Ag2SnH6 (P-3m1)

This crystal was built from K2SiH6 (P-3m1) by replacing Si by Sn, then replacing K by Ag.

Method
We optimised the atoms and lattice with plane-wave r2SCAN in our DFT code, keeping the symmetry. For comparison we relaxed it with the hybrid HSE06 (our DFT code).

Computing times, on virtual CPUs of a shared AMD EPYC server
Method | k-points | One run
r2SCAN (our DFT code) | 6×6×7 | 23 s on 1 CPU
r2SCAN (VASP) | 6×6×7 | not given
r2SCAN+SOC (our DFT code) | 6×6×7 | 47 s on 1 CPU
OFR2 (VASP) | 6×6×7 | not given
HSE06 (our DFT code) | 6×6×7 | 36 s on 4 CPUs
RPA@r2SCAN (VASP) | n/a | not given
One run is the wall time to compute the 9-atom cell from scratch, at fixed geometry with those k-points, plus any analysis of its bands, orbitals and charges, which differs between methods. The RPA's time for a cell covers about twenty starts of its program, on the primitive cell and several k-meshes, which count as one run.

An atom moved by 1.7 Å as the cell relaxed, so its bonds may not be those that it was built with. A machine-learned potential finds that this structure, once disturbed, distorts and gains at least 59 meV per atom. HSE06 tends to make a metal's bands too wide and its moments too large, so a GGA is often nearer to measurement. The density of states is a broadened average over interpolated bands, and can be 20% or more from the value at the Fermi level itself.

Properties
Method | Formation energy (eV/atom) | Volume per atom (Å³) | Density of states at E_F (states/eV per atom) | Highest phonon at Γ (cm⁻¹)
r2SCAN | 0.456 | 13.60 | 0.10 | 1722
HSE06 | 0.450 | 15.28 | 0.05 | 1742

It has no band gap in r2SCAN, and the states at the Fermi level are mainly H s and Ag d. It has none in HSE06 either. LDA in our DFT code has no result, as its electronic state failed the program's own checks.

Stability
At 0 K, r2SCAN finds it unstable, with imaginary vibration at the zone centre (down to 265i cm⁻¹). In r2SCAN it is unstable against its elements. The RPA's numerical error is about 5 meV per atom in a crystal with a clear gap and 15 in one without, or at times three times that, so it doesn't resolve smaller differences. In RPA@r2SCAN (VASP), at the r2SCAN geometry, this crystal's formation energy from the elements is 0.558 eV/atom.

Structure
The crystal is trigonal (P-3m1). Its primitive cell in JSON:
{"lattice_angstrom": [[5.6536, 0.0, 0.0], [-2.8268, 4.8961, 0.0], [0.0, 0.0, 4.4204]], "species": ["H", "H", "H", "H", "H", "H", "Sn", "Ag", "Ag"], "fractional": [[0.307, 0.1535, 0.7445], [0.693, 0.8465, 0.2555], [0.8465, 0.1535, 0.7445], [0.1535, 0.8465, 0.2555], [0.8465, 0.693, 0.7445], [0.1535, 0.307, 0.2555], [0.0, 0.0, 0.0], [0.6667, 0.3333, 0.6855], [0.3333, 0.6667, 0.3145]]}